Ru3AuAl4 (Pmmm)

The starting structure is a calculated one from the Alexandria database (agm005983458).

How was it computed?
r2SCAN: meta-GGA DFT (our DFT code), gave the structure
PBEsol: plane-wave DFT (our DFT code), relaxed for itself

Computing times, on virtual CPUs of a shared AMD EPYC server
Method | k-points | One run
r2SCAN (our DFT code) | 12×9×5 | 61 s on 1 CPU
PBEsol (our DFT code) | 12×9×5 | 37 s on 1 CPU
TM (VASP) | 12×9×5 | not given
r2SCAN+SOC (our DFT code) | 12×9×5 | 61 s on 2 CPUs
HSE06 (our DFT code) | 10×7×4 | 56 s on 4 CPUs
HSEsol (our DFT code) | 10×7×4 | 60 s on 4 CPUs
PBEsol+DMFT (w2dynamics) | 12×8×4 | not given
One run is the wall time to compute the 8-atom cell from scratch, at fixed geometry with those k-points, plus any analysis of its bands, orbitals and charges, which differs between methods. DMFT's k-points and times are for primitive cells, which can have fewer atoms, and one run covers its bands and all the iterations of its loop.

The resistivity is only the part that phonons cause in a perfect, ordered crystal, by the Boltzmann equation with harmonic phonons and no thermal expansion. In tests, half of 74 compounds measured 1.1 to 2 times r2SCAN's value, or 1.2 to 2.1 times PBEsol's, in part from their defects. A quarter measured more, carbides often several times as much, and a few about a third less than was computed. Spin-orbit coupling is left out, and can matter with Au: in tests with Ta, W, Re, Ir and Pt, leaving it out put the resistivity 4 to 36% low. The mean over directions is the inverse of the mean conductivity, and is near a polycrystal's value.

Where are the atoms?
data_Ru3AuAl4
_symmetry_space_group_name_H-M 'Pmmm'
_symmetry_Int_Tables_number 47
_cell_length_a 3.089
_cell_length_b 4.199
_cell_length_c 8.474
_cell_angle_alpha 90
_cell_angle_beta 90
_cell_angle_gamma 90
loop_
_atom_site_label
_atom_site_fract_x
_atom_site_fract_y
_atom_site_fract_z
Al1 0.5 0.5 0
Al2 0.5 0.5 0.5
Al3 0.5 0 0.2317
Ru1 0 0 0
Ru2 0 0.5 0.26
Au1 0 0 0.5

What does the calculation predict?
Formation energy (eV/atom): r2SCAN gives −0.727, PBEsol gives −0.658
Volume per atom (Å³): r2SCAN gives 13.74, PBEsol gives 13.64
Resistivity from phonons at 300 K (mean over directions), in μΩ cm: r2SCAN gives 4.17, PBEsol gives 4.33
Bulk modulus (GPa): PBEsol gives 202

It has no band gap in r2SCAN. It has none in HSE06 or HSEsol either. Dynamical mean-field theory (PBEsol+DMFT in w2dynamics; U = 4.7 eV and J = 0.62 eV on Ru d) describes the paramagnet at 600 K. Such results depend on U and J. The paramagnet is a Fermi liquid. It has a mass enhancement of 1.1 and no large unscreened d moment.

What is known of its stability?
At 0 K, r2SCAN finds no imaginary vibration in a supercell of 192 atoms.